Trigonal Sn2Se3Te from first principles

This crystal was modelled from Mo2Se3Te (P3m1) by replacing Mo by Sn.

Our DFT code relaxed the cell in PBE+D3(BJ), with our DFT code's soft PAW datasets, plane waves to 420 eV, Gaussian smearing of 0.1 eV.

Computing times, on virtual CPUs of a shared Intel Xeon (Granite Rapids) server
Method | k-points | One run
PBE+D3(BJ) (our DFT code) | 13×13×3 | 1.9 min on 1 CPU
rSCAN (VASP) | 13×13×3 | not given
One run is the wall time to compute the 6-atom cell from scratch, at fixed geometry with those k-points, plus any analysis of its bands, orbitals and charges, which differs between methods.

The cell's proportions changed by 24% as it relaxed. A machine-learned potential finds that this structure, once disturbed, distorts and gains at least 146 meV per atom. The density of states is a broadened average over interpolated bands, and can be 20% or more from the value at the Fermi level itself.

data_Sn2Se3Te
_symmetry_space_group_name_H-M 'P3m1'
_symmetry_Int_Tables_number 156
_cell_length_a 3.876
_cell_length_b 3.876
_cell_length_c 12.217
_cell_angle_alpha 90
_cell_angle_beta 90
_cell_angle_gamma 120
loop_
_atom_site_label
_atom_site_fract_x
_atom_site_fract_y
_atom_site_fract_z
Se1 0 0 0.9144
Se2 0 0 0.6135
Se3 0.3333 0.6667 0.391
Sn1 0.3333 0.6667 0.7458
Sn2 0 0 0.2599
Te1 0.3333 0.6667 0.0754

Formation energy (eV/atom): PBE+D3(BJ) gives −0.153
Volume per atom (Å³): PBE+D3(BJ) gives 26.50
Density of states at E_F (states/eV per atom): PBE+D3(BJ) gives 0.51

It has no band gap in PBE+D3(BJ), and the states at the Fermi level are mainly Se p and Te p.